Relaxed structures: NbS2

One point defect at a time was put into a sheet of NbS2: S vacancy; Nb-on-S antisite; Nb vacancy. The perfect cell has 36 atoms. Its lattice was held, and the atoms relaxed.

A neutral S vacancy in a sheet of NbS2, 36-atom cell, relaxed in r2SCAN:
35
Lattice="0 11.6119 0 -10.0562 -5.8059 0 0 0 16.1478" pbc="T T F"
S -6.671 -1.893 6.461
S -3.305 -1.908 6.499
S -8.38 0.913 6.499
S -5.028 0.968 6.543
S -1.729 0.975 6.461
S -6.684 3.821 6.461
S -3.399 3.898 6.499
S -0.033 3.913 6.461
S -4.975 6.781 6.461
S -1.676 6.774 6.543
S -0.021 9.627 6.461
S -8.38 -4.838 7.197
Nb -6.442 -3.719 8.023
Nb -8.38 -0.999 8.048
Nb -1.649 -0.952 8.048
Nb -0.262 2.086 8.023
Nb -8.38 4.536 8.023
Nb -5.056 4.854 8.048
Nb -4.983 -0.999 8.068
Nb -10.007 1.911 8.068
Nb -6.754 1.911 8.068
Nb -3.348 1.99 8.068
Nb -1.722 4.807 8.068
Nb -3.356 7.796 8.068
S -10.052 -1.932 9.631
S -6.708 -1.932 9.631
S -3.302 -1.907 9.625
S -8.38 0.91 9.625
S -5.028 0.968 9.593
S -1.677 0.963 9.631
S -6.699 3.873 9.631
S -3.402 3.899 9.625
S -5.027 6.768 9.631
S -1.676 6.774 9.593
S -0.005 9.679 9.631

A neutral Nb-on-S antisite in a sheet of NbS2, 36-atom cell, relaxed in r2SCAN:
36
Lattice="0 11.6119 0 -10.0562 -5.8059 0 0 0 16.1478" pbc="T T F"
S -8.468 -4.791 6.369
S -6.743 -1.86 6.491
S -3.414 -1.923 6.548
S -8.425 1.011 6.548
S -1.754 1.002 6.492
S -6.698 3.872 6.535
S -0.072 3.917 6.491
S -5.029 6.764 6.536
S -0.088 9.669 6.491
S -5.059 0.978 6.566
S -3.387 3.888 6.579
S -1.703 6.791 6.566
Nb -6.794 -3.912 7.91
Nb -8.391 4.931 7.908
Nb -0.082 1.981 7.96
Nb -8.432 -0.987 8.053
Nb -5.089 -0.992 8.103
Nb -1.688 -0.917 8.054
Nb -6.742 1.909 8.099
Nb -3.417 1.961 8.117
Nb -5.05 4.849 8.131
Nb -1.733 4.877 8.117
Nb -3.351 7.782 8.101
Nb -0.012 7.803 8.103
S -6.833 -2.058 9.603
S -3.371 -1.895 9.635
S -8.426 0.959 9.635
S -1.634 1.004 9.598
S -0.013 3.812 9.598
S -10.015 4.041 9.603
S -5.075 0.953 9.658
S -6.804 3.865 9.693
S -3.409 3.901 9.686
S -1.688 6.818 9.658
S -5.077 6.859 9.693
Nb -7.301 6.146 10.051

A neutral Nb-on-S antisite in a sheet of NbS2, 36-atom cell, relaxed in PBEsol:
36
Lattice="0 11.4423 0 -9.9093 -5.7211 0 0 0 16.1478" pbc="T T F"
S -8.339 -4.723 6.337
S -3.365 -1.893 6.549
S -6.644 -1.829 6.48
S -8.304 0.996 6.548
S -1.721 0.993 6.501
S -6.592 3.812 6.515
S -0.071 3.85 6.501
S -4.948 6.66 6.516
S -0.089 9.524 6.479
S -4.985 0.961 6.571
S -3.334 3.83 6.584
S -1.676 6.693 6.571
Nb -6.691 -3.846 7.891
Nb -8.275 4.853 7.889
Nb -0.05 1.933 7.976
Nb -8.307 -0.968 8.057
Nb -5.02 -0.985 8.113
Nb -1.665 -0.907 8.058
Nb -6.647 1.893 8.103
Nb -3.361 1.926 8.126
Nb -4.984 4.782 8.132
Nb -1.699 4.805 8.126
Nb -3.314 7.666 8.104
Nb -0.008 7.696 8.113
S -6.743 -2.046 9.609
S -3.315 -1.865 9.646
S -8.302 0.94 9.646
S -1.605 0.989 9.61
S -0.009 3.752 9.61
S -9.859 3.999 9.609
S -5.005 0.937 9.665
S -6.719 3.808 9.68
S -3.366 3.848 9.69
S -1.665 6.723 9.666
S -5.01 6.771 9.681
Nb -7.225 6.073 10.03

A neutral Nb vacancy in a sheet of NbS2, 36-atom cell, relaxed in r2SCAN:
35
Lattice="0 11.6119 0 -10.0562 -5.8059 0 0 0 16.1478" pbc="T T F"
S -1.826 0.881 6.419
S 0 4.044 6.419
S -8.23 6.687 6.419
S -8.366 1.003 6.528
S -5.066 0.963 6.528
S -6.681 3.841 6.528
S -4.99 6.768 6.528
S -1.69 6.809 6.528
S -3.375 9.646 6.528
S -6.738 -1.955 6.572
S -3.318 3.851 6.572
S 0 9.716 6.572
Nb -8.52 -0.98 8.074
Nb -5.001 -0.952 8.074
Nb -1.735 -0.841 8.074
Nb -3.272 1.82 8.074
Nb -6.704 1.935 8.074
Nb -1.536 4.826 8.074
Nb -5.055 4.854 8.074
Nb -8.321 4.965 8.074
Nb -6.784 7.626 8.074
Nb -3.352 7.741 8.074
Nb 0 7.71 8.074
S -6.738 -1.955 9.576
S -8.366 1.003 9.62
S -5.066 0.963 9.62
S -6.681 3.841 9.62
S -3.318 3.851 9.576
S -4.99 6.768 9.62
S -1.69 6.809 9.62
S -3.375 9.646 9.62
S 0 9.716 9.576
S -1.826 0.881 9.729
S 0 4.044 9.729
S -8.23 6.687 9.729
